Relaxed structures: InAl3N3P

In InAl3N3P, one P atom in 4 was replaced by As or Sb. All runs used one cell of 32 atoms, in which the atoms and the lattice relaxed.

InAl3N3P (Pm), relaxed in r2SCAN:
{"group": "Pm", "cell": {"a": 5.582, "b": 3.366, "c": 5.842, "beta": 90.0}, "sites": [["Al", "1a", 0.0262, 0, 0.3638], ["Al", "1b", 0.0279, 0.5, 0.8051], ["Al", "1b", 0.436, 0.5, 0.1651], ["In", "1a", 0.5259, 0, 0.6674], ["N", "1a", 0.3598, 0, 0.3199], ["N", "1a", 0.925, 0, 0.6693], ["N", "1b", 0.3638, 0.5, 0.8453], ["P", "1b", 0.8555, 0.5, 0.1642]]}

InAl3N3P (Pm), relaxed in r2SCAN+SOC:
{"group": "Pm", "cell": {"a": 5.582, "b": 3.366, "c": 5.842, "beta": 90.01}, "sites": [["Al", "1a", 0.9738, 0, 0.3639], ["Al", "1b", 0.5639, 0.5, 0.165], ["Al", "1b", 0.9722, 0.5, 0.8052], ["In", "1a", 0.4741, 0, 0.6673], ["N", "1a", 0.0751, 0, 0.6694], ["N", "1a", 0.6402, 0, 0.3198], ["N", "1b", 0.6361, 0.5, 0.8452], ["P", "1b", 0.1445, 0.5, 0.1643]]}

As substituting for P in InAl3N3P (Pm), 1 in 4, relaxed in r2SCAN:
32
Lattice="-5.6002 0 5.8588 5.6006 0 5.8587 -5.6004 6.7402 0" pbc="T T T"
N -3.559 5.058 0.903
In -2.651 3.368 1.938
N -6.017 6.737 1.947
Al -5.429 3.399 3.702
Al 0.138 3.378 3.732
Al -5.463 6.732 3.732
N -3.572 3.376 3.979
N -9.172 6.735 3.979
N -3.602 6.733 3.986
Al -3.162 1.685 4.894
P -0.808 1.685 4.899
Al 2.376 1.685 4.894
Al -8.754 5.053 4.892
P -6.41 5.051 4.899
Al -3.154 5.057 4.892
P -0.81 5.059 4.899
N -3.55 1.685 6.774
N 2.02 1.685 6.773
N -3.559 5.052 6.762
Al -5.423 1.685 7.038
Al 0.147 1.685 7.008
Al -5.437 5.048 6.994
Al 0.163 5.063 6.994
In 2.949 0.002 7.797
N -6.016 3.373 7.805
In -2.651 3.374 7.817
N -0.417 3.382 7.785
In -8.252 6.736 7.817
N -6.017 6.728 7.785
Al -5.428 6.711 9.56
N -3.601 3.377 9.845
As -0.831 1.685 10.76

As substituting for P in InAl3N3P (Pm), 1 in 4, relaxed in PBEsol:
32
Lattice="-5.5893 0 5.8528 5.5987 0 5.8613 -5.594 6.7394 -0.0043" pbc="T T T"
N -3.548 5.058 0.907
In -2.642 3.368 1.934
N -6.016 6.736 1.937
Al -5.417 3.399 3.692
Al 0.14 3.38 3.728
Al -5.454 6.729 3.724
N -3.555 3.375 3.969
N -9.149 6.734 3.965
N -3.587 6.732 3.975
Al -3.162 1.685 4.887
P -0.804 1.685 4.902
Al 2.363 1.685 4.892
P -6.401 5.048 4.897
Al -8.748 5.053 4.882
Al -3.154 5.056 4.886
P -0.807 5.061 4.902
N -3.534 1.685 6.776
N 2.029 1.685 6.78
N -3.543 5.052 6.764
Al -5.41 1.685 7.039
Al 0.15 1.685 7.012
Al -5.426 5.047 6.992
Al 0.168 5.063 6.997
In 2.956 0.002 7.796
N -6.012 3.373 7.794
In -2.638 3.374 7.813
N -0.419 3.382 7.778
In -8.232 6.735 7.809
N -6.013 6.727 7.774
Al -5.412 6.711 9.549
N -3.583 3.378 9.832
As -0.827 1.685 10.761

As substituting for P in InAl3N3P (Pm), 1 in 4, relaxed in r2SCAN+SOC:
32
Lattice="-5.5997 0 5.8588 5.5997 0 5.8583 -5.5997 6.7401 0.0003" pbc="T T T"
N -3.558 5.058 0.904
In -2.651 3.368 1.939
N -6.016 6.737 1.946
Al -5.428 3.399 3.701
Al 0.137 3.378 3.732
Al -5.462 6.732 3.732
N -3.572 3.376 3.979
N -9.171 6.735 3.979
N -3.601 6.733 3.986
Al -3.162 1.685 4.894
P -0.808 1.685 4.899
Al 2.376 1.685 4.894
Al -8.753 5.053 4.892
P -6.409 5.051 4.898
Al -3.153 5.057 4.892
P -0.81 5.059 4.898
N -3.55 1.685 6.774
N 2.02 1.685 6.773
N -3.558 5.052 6.762
Al -5.422 1.685 7.038
Al 0.147 1.685 7.007
Al -5.437 5.048 6.994
Al 0.163 5.062 6.993
In 2.949 0.002 7.797
N -6.016 3.373 7.805
In -2.652 3.374 7.817
N -0.418 3.382 7.785
In -8.251 6.736 7.817
N -6.017 6.728 7.785
Al -5.428 6.711 9.56
N -3.601 3.377 9.844
As -0.831 1.685 10.759

Sb substituting for P in InAl3N3P (Pm), 1 in 4, relaxed in r2SCAN:
32
Lattice="-5.6359 0 5.8886 5.6395 0 5.8914 -5.6377 6.7784 -0.0014" pbc="T T T"
N -3.572 5.093 0.902
In -2.656 3.382 1.919
N -6.046 6.767 1.975
Al -5.4 3.483 3.659
Al 0.111 3.425 3.766
Al -5.527 6.742 3.764
N -3.555 3.407 3.987
N -3.668 6.747 4.008
N -9.192 6.761 3.986
Al -3.184 1.695 4.923
P -0.794 1.695 4.928
Al 2.208 1.695 4.928
Al -8.798 5.078 4.916
P -6.45 5.06 4.924
Al -3.16 5.09 4.917
P -0.812 5.108 4.926
N -3.536 1.695 6.834
N 1.988 1.695 6.838
N -3.57 5.075 6.792
Al -5.457 5.059 7.013
Al 0.181 5.109 7.014
Al 0.121 1.695 7.071
Al -5.403 1.695 7.163
In 2.984 0.008 7.811
N -0.411 3.432 7.797
N -6.049 6.735 7.796
N -6.044 3.401 7.865
In -2.658 3.405 7.883
In -8.296 6.763 7.882
Al -5.398 6.685 9.549
N -3.666 3.421 9.898
Sb -0.898 1.695 10.82

Sb substituting for P in InAl3N3P (Pm), 1 in 4, relaxed in PBEsol:
32
Lattice="-5.6211 0 5.8776 5.6352 0 5.8906 -5.6281 6.777 -0.0065" pbc="T T T"
N -3.558 5.092 0.907
In -2.645 3.381 1.912
N -6.043 6.766 1.961
Al -5.383 3.481 3.646
Al 0.111 3.429 3.759
Al -5.517 6.737 3.753
N -3.532 3.405 3.975
N -3.651 6.744 3.994
N -9.16 6.761 3.968
Al -3.183 1.694 4.912
P -0.786 1.694 4.927
Al 2.188 1.694 4.922
Al -8.786 5.077 4.901
P -6.436 5.054 4.919
Al -3.157 5.089 4.908
P -0.808 5.111 4.925
N -3.515 1.694 6.83
N 1.996 1.694 6.841
N -3.551 5.073 6.791
Al -5.441 5.056 7.006
Al 0.187 5.109 7.012
Al 0.123 1.694 7.074
Al -5.386 1.694 7.156
In 2.991 0.008 7.802
N -6.036 3.4 7.845
N -0.413 3.433 7.784
N -6.041 6.733 7.777
In -2.642 3.403 7.875
In -8.27 6.762 7.868
Al -5.376 6.685 9.53
N -3.644 3.421 9.878
Sb -0.896 1.694 10.811

Sb substituting for P in InAl3N3P (Pm), 1 in 4, relaxed in r2SCAN+SOC:
32
Lattice="-5.6363 0 5.8901 5.6374 0 5.8905 -5.6368 6.7775 -0.0002" pbc="T T T"
N -3.571 5.092 0.904
In -2.657 3.382 1.922
N -6.047 6.766 1.975
Al -5.4 3.484 3.66
Al 0.111 3.424 3.765
Al -5.526 6.742 3.764
N -3.555 3.407 3.989
N -3.667 6.746 4.009
N -9.192 6.759 3.988
Al -3.186 1.694 4.924
P -0.795 1.694 4.928
Al 2.209 1.694 4.928
Al -8.798 5.077 4.919
P -6.45 5.062 4.926
Al -3.161 5.089 4.919
P -0.813 5.104 4.926
N -3.537 1.694 6.835
N 1.988 1.694 6.839
N -3.571 5.074 6.794
Al -5.458 5.058 7.014
Al 0.179 5.109 7.015
Al 0.121 1.694 7.071
Al -5.405 1.694 7.163
In 2.98 0.007 7.813
N -0.413 3.432 7.797
N -6.05 6.734 7.797
N -6.046 3.4 7.865
In -2.659 3.404 7.885
In -8.296 6.763 7.885
Al -5.4 6.683 9.55
N -3.666 3.42 9.9
Sb -0.898 1.694 10.818
